Relaxed structures: Zn4SSe3

The S and Se atoms of Zn4SSe3 were arranged in different patterns on the sites that they share. All patterns used one cell of 16 atoms with 8 of these sites, and the atoms and the lattice relaxed.

Zn4SSe3 (P1), Cm order with 42% unlike pairs, relaxed in r2SCAN (VASP):
16
Lattice="6.5594 -1.9766 -0.0015 -1.1929 3.9572 6.7479 -1.1954 -3.9573 6.7475" pbc="T T T"
Zn 2.944 -1.978 1.751
Se 5.374 -1.972 2.133
Zn -0.501 -1.972 3.385
S 1.798 -1.981 3.803
Zn 2.348 -0.004 4.987
Se 4.753 -3.956 5.451
Se 4.754 0.001 5.451
Zn 5.34 -1.98 6.743
Zn 5.341 1.978 6.743
Se 1.189 -3.956 7.166
Se 1.19 0.001 7.166
Zn 1.75 -1.978 8.499
Se 4.18 -1.972 8.88
Zn -1.696 -1.972 10.133
S 0.604 -1.981 10.551
Zn 1.154 -0.004 11.735

Zn4SSe3 (started in P1), Cm order with 42% unlike pairs, relaxed in PBEsol (Quantum ESPRESSO) (doubtful: it relaxed to a cell whose proportions differ from the given one's by over 8%):
{"group": "Cm", "cell": {"a": 13.045, "b": 3.932, "c": 6.813, "beta": 100.04}, "sites": [["S", "2a", 0.3116, 0, 0.4365], ["Se", "2a", 0.0616, 0, 0.6835], ["Se", "2a", 0.0643, 0.5, 0.192], ["Se", "2a", 0.3126, 0.5, 0.9382], ["Zn", "2a", 0.0019, 0, 0.0001], ["Zn", "2a", 0.2518, 0, 0.7402], ["Zn", "2a", 0.254, 0.5, 0.2614], ["Zn", "2a", 0.4924, 0, 0.498]]}

Zn4SSe3 (Cm), Cm order with 46% unlike pairs, relaxed in r2SCAN (VASP):
{"group": "Cm", "cell": {"a": 13.704, "b": 7.913, "c": 6.853, "beta": 109.47}, "sites": [["S", "2a", 0.0653, 0.5, 0.3808], ["S", "2a", 0.3125, 0.5, 0.8745], ["Se", "2a", 0.0616, 0, 0.3729], ["Se", "2a", 0.3146, 0, 0.8785], ["Se", "4b", 0.0635, 0.2522, 0.8768], ["Se", "4b", 0.3135, 0.253, 0.3766], ["Zn", "2a", 0.0039, 0.5, 0.0172], ["Zn", "2a", 0.2482, 0.5, 0.5113], ["Zn", "2a", 0.2506, 0, 0.4982], ["Zn", "2a", 0.4952, 0.5, 0.9931], ["Zn", "4b", 0.0026, 0.258, 0.4988], ["Zn", "4b", 0.2528, 0.2573, 0.9985]]}

Zn4SSe3 (Cm), Cm order with 46% unlike pairs, relaxed in PBEsol (Quantum ESPRESSO) (doubtful: it relaxed to a cell whose proportions differ from the given one's by over 8%):
{"group": "Cm", "cell": {"a": 13.627, "b": 7.868, "c": 6.812, "beta": 109.49}, "sites": [["S", "2a", 0.0654, 0.5, 0.3809], ["S", "2a", 0.3123, 0.5, 0.8745], ["Se", "2a", 0.0617, 0, 0.3732], ["Se", "2a", 0.3147, 0, 0.8784], ["Se", "4b", 0.0635, 0.252, 0.8771], ["Se", "4b", 0.3136, 0.2533, 0.3766], ["Zn", "2a", 0.004, 0.5, 0.0174], ["Zn", "2a", 0.2479, 0.5, 0.5115], ["Zn", "2a", 0.2508, 0, 0.4978], ["Zn", "2a", 0.4946, 0.5, 0.9933], ["Zn", "4b", 0.0028, 0.2582, 0.4988], ["Zn", "4b", 0.2527, 0.2574, 0.9981]]}

Zn4SSe3 (Cm), Cm order with 46% unlike pairs, relaxed in PBE+D3 (CP2K):
{"group": "Cm", "cell": {"a": 13.742, "b": 7.929, "c": 6.861, "beta": 109.49}, "sites": [["S", "2a", 0.0668, 0.5, 0.3826], ["S", "2a", 0.313, 0.5, 0.8763], ["Se", "2a", 0.0621, 0, 0.3748], ["Se", "2a", 0.3151, 0, 0.8793], ["Se", "4b", 0.0629, 0.252, 0.8763], ["Se", "4b", 0.3133, 0.2533, 0.3756], ["Zn", "2a", 0.0047, 0.5, 0.0191], ["Zn", "2a", 0.25, 0.5, 0.5143], ["Zn", "2a", 0.2509, 0, 0.4976], ["Zn", "2a", 0.4951, 0.5, 0.9952], ["Zn", "4b", 0.0019, 0.2589, 0.4968], ["Zn", "4b", 0.2514, 0.2577, 0.9958]]}

Zn4SSe3 (Pm), relaxed in r2SCAN (VASP):
{"group": "Pm", "cell": {"a": 6.852, "b": 3.956, "c": 6.856, "beta": 109.47}, "sites": [["S", "1a", 0.3772, 0, 0.6253], ["Se", "1a", 0.8765, 0, 0.1274], ["Se", "1b", 0.378, 0.5, 0.1263], ["Se", "1b", 0.8755, 0.5, 0.6253], ["Zn", "1a", 0.0126, 0, 0.5064], ["Zn", "1a", 0.4978, 0, 0.9896], ["Zn", "1b", 0.0022, 0.5, 0.0008], ["Zn", "1b", 0.4943, 0.5, 0.5066]]}

Zn4SSe3 (started in Pm), relaxed in PBEsol (Quantum ESPRESSO) (doubtful: it relaxed to a cell whose proportions differ from the given one's by over 8%):
{"group": "Amm2", "cell": {"a": 3.933, "b": 7.868, "c": 11.126}, "sites": [["S", "2a", 0, 0, 0.3745], ["Se", "2a", 0, 0, 0.8732], ["Se", "4e", 0.5, 0.2488, 0.6241], ["Zn", "2b", 0.5, 0, 0.492], ["Zn", "2b", 0.5, 0, 0.9995], ["Zn", "4d", 0, 0.2421, 0.2524]]}

Zn4SSe3 (Cc), relaxed in r2SCAN (VASP):
{"group": "Cc", "cell": {"a": 13.705, "b": 7.915, "c": 6.849, "beta": 109.46}, "sites": [["S", "4a", 0.1884, 0.3778, 0.3775], ["Se", "4a", 0.1879, 0.1277, 0.8754], ["Se", "4a", 0.4377, 0.3762, 0.8744], ["Se", "4a", 0.4402, 0.1254, 0.38], ["Zn", "4a", 0.1276, 0.1323, 0.4942], ["Zn", "4a", 0.1301, 0.3821, 0.0126], ["Zn", "4a", 0.3701, 0.3743, 0.4976], ["Zn", "4a", 0.3763, 0.1255, 0.0024]]}

Zn4SSe3 (Cc), relaxed in PBEsol (Quantum ESPRESSO) (doubtful: it relaxed to a cell whose proportions differ from the given one's by over 8%):
{"group": "Cc", "cell": {"a": 13.626, "b": 7.866, "c": 6.81, "beta": 109.48}, "sites": [["S", "4a", 0.1885, 0.378, 0.3774], ["Se", "4a", 0.1877, 0.1275, 0.8754], ["Se", "4a", 0.4378, 0.3757, 0.8745], ["Se", "4a", 0.4404, 0.1258, 0.3799], ["Zn", "4a", 0.1276, 0.133, 0.4943], ["Zn", "4a", 0.1303, 0.3825, 0.0128], ["Zn", "4a", 0.37, 0.3747, 0.4975], ["Zn", "4a", 0.3761, 0.1247, 0.0022]]}

Zn4SSe3 (Cc), relaxed in PBE+D3 (CP2K):
{"group": "Cc", "cell": {"a": 13.749, "b": 7.919, "c": 6.866, "beta": 109.42}, "sites": [["S", "4a", 0.1884, 0.3787, 0.3778], ["Se", "4a", 0.1882, 0.1268, 0.8754], ["Se", "4a", 0.4377, 0.3757, 0.873], ["Se", "4a", 0.441, 0.1258, 0.3805], ["Zn", "4a", 0.1271, 0.1335, 0.4943], ["Zn", "4a", 0.1305, 0.3808, 0.0141], ["Zn", "4a", 0.3691, 0.3747, 0.4955], ["Zn", "4a", 0.3763, 0.1249, 0.0035]]}
